Relaxed structures: Hf3Ge2

In Hf3Ge2, one Hf atom in 18 (4-fold site) was replaced by Ag or Cd. All runs used one cell of 30 atoms, in which the atoms and the lattice relaxed.

Hf3Ge2 (P4/mbm), relaxed in BEEF-vdW (VASP):
{"group": "P4/mbm", "cell": {"a": 7.161, "c": 3.699}, "sites": [["Ge", "4g", 0.131, 0.369, 0], ["Hf", "2a", 0, 0, 0], ["Hf", "4h", 0.1699, 0.6699, 0.5]]}

Ag substituting for Hf (4-fold site) in Hf3Ge2 (P4/mbm), 1 in 18, relaxed in r2SCAN (our DFT code):
{"group": "P4/m", "cell": {"a": 7.092, "c": 11.132}, "sites": [["Ag", "1a", 0, 0, 0], ["Ge", "4j", 0.1305, 0.374, 0], ["Ge", "8l", 0.1305, 0.369, 0.3324], ["Hf", "1c", 0.5, 0.5, 0], ["Hf", "2g", 0, 0, 0.3466], ["Hf", "2h", 0.5, 0.5, 0.3279], ["Hf", "4k", 0.1705, 0.6684, 0.5], ["Hf", "8l", 0.1703, 0.6702, 0.166]]}

Ag substituting for Hf (4-fold site) in Hf3Ge2 (P4/mbm), 1 in 18, relaxed in PBEsol (our DFT code):
{"group": "P4/m", "cell": {"a": 7.054, "c": 11.003}, "sites": [["Ag", "1a", 0, 0, 0], ["Ge", "4j", 0.1302, 0.3735, 0], ["Ge", "8l", 0.1304, 0.3693, 0.3325], ["Hf", "1c", 0.5, 0.5, 0], ["Hf", "2g", 0, 0, 0.3444], ["Hf", "2h", 0.5, 0.5, 0.3288], ["Hf", "4k", 0.1706, 0.6693, 0.5], ["Hf", "8l", 0.1707, 0.6704, 0.1661]]}

Ag substituting for Hf (4-fold site) in Hf3Ge2 (P4/mbm), 1 in 18, relaxed in BEEF-vdW (VASP):
{"group": "P4/m", "cell": {"a": 7.137, "c": 11.146}, "sites": [["Ag", "1a", 0, 0, 0], ["Ge", "4j", 0.131, 0.374, 0], ["Ge", "8l", 0.1307, 0.3688, 0.3325], ["Hf", "1c", 0.5, 0.5, 0], ["Hf", "2g", 0, 0, 0.3459], ["Hf", "2h", 0.5, 0.5, 0.3285], ["Hf", "4k", 0.1704, 0.6684, 0.5], ["Hf", "8l", 0.1705, 0.6698, 0.1662]]}

Ag substituting for Hf (4-fold site) in Hf3Ge2 (P4/mbm), 1 in 18, relaxed in HSE06 (our DFT code):
{"group": "P4/m", "cell": {"a": 7.1, "c": 11.167}, "sites": [["Ag", "1a", 0, 0, 0], ["Ge", "4j", 0.1306, 0.3744, 0], ["Ge", "8l", 0.1304, 0.369, 0.3322], ["Hf", "1c", 0.5, 0.5, 0], ["Hf", "2g", 0, 0, 0.3486], ["Hf", "2h", 0.5, 0.5, 0.3274], ["Hf", "4k", 0.1705, 0.668, 0.5], ["Hf", "8l", 0.1703, 0.67, 0.166]]}

Cd substituting for Hf (4-fold site) in Hf3Ge2 (P4/mbm), 1 in 18, relaxed in r2SCAN (our DFT code):
{"group": "P4/m", "cell": {"a": 7.106, "c": 11.133}, "sites": [["Cd", "1a", 0, 0, 0], ["Ge", "4j", 0.1325, 0.3771, 0], ["Ge", "8l", 0.1305, 0.3686, 0.3327], ["Hf", "1c", 0.5, 0.5, 0], ["Hf", "2g", 0, 0, 0.3463], ["Hf", "2h", 0.5, 0.5, 0.3285], ["Hf", "4k", 0.1707, 0.668, 0.5], ["Hf", "8l", 0.1711, 0.6685, 0.1666]]}

Cd substituting for Hf (4-fold site) in Hf3Ge2 (P4/mbm), 1 in 18, relaxed in PBEsol (our DFT code):
{"group": "P4/m", "cell": {"a": 7.066, "c": 11.017}, "sites": [["Cd", "1a", 0, 0, 0], ["Ge", "4j", 0.1324, 0.377, 0], ["Ge", "8l", 0.1303, 0.369, 0.3328], ["Hf", "1c", 0.5, 0.5, 0], ["Hf", "2g", 0, 0, 0.3444], ["Hf", "2h", 0.5, 0.5, 0.3292], ["Hf", "4k", 0.1707, 0.6689, 0.5], ["Hf", "8l", 0.1713, 0.669, 0.1667]]}

Cd substituting for Hf (4-fold site) in Hf3Ge2 (P4/mbm), 1 in 18, relaxed in BEEF-vdW (VASP):
{"group": "P4/m", "cell": {"a": 7.151, "c": 11.153}, "sites": [["Cd", "1a", 0, 0, 0], ["Ge", "4j", 0.133, 0.3772, 0], ["Ge", "8l", 0.1306, 0.3684, 0.3328], ["Hf", "1c", 0.5, 0.5, 0], ["Hf", "2g", 0, 0, 0.3459], ["Hf", "2h", 0.5, 0.5, 0.3291], ["Hf", "4k", 0.1706, 0.668, 0.5], ["Hf", "8l", 0.1713, 0.6682, 0.1669]]}

Cd substituting for Hf (4-fold site) in Hf3Ge2 (P4/mbm), 1 in 18, relaxed in HSE06 (our DFT code):
{"group": "P4/m", "cell": {"a": 7.115, "c": 11.162}, "sites": [["Cd", "1a", 0, 0, 0], ["Ge", "4j", 0.1325, 0.3774, 0], ["Ge", "8l", 0.1304, 0.3686, 0.3326], ["Hf", "1c", 0.5, 0.5, 0], ["Hf", "2g", 0, 0, 0.349], ["Hf", "2h", 0.5, 0.5, 0.3282], ["Hf", "4k", 0.1709, 0.6673, 0.5], ["Hf", "8l", 0.1712, 0.6682, 0.1667]]}
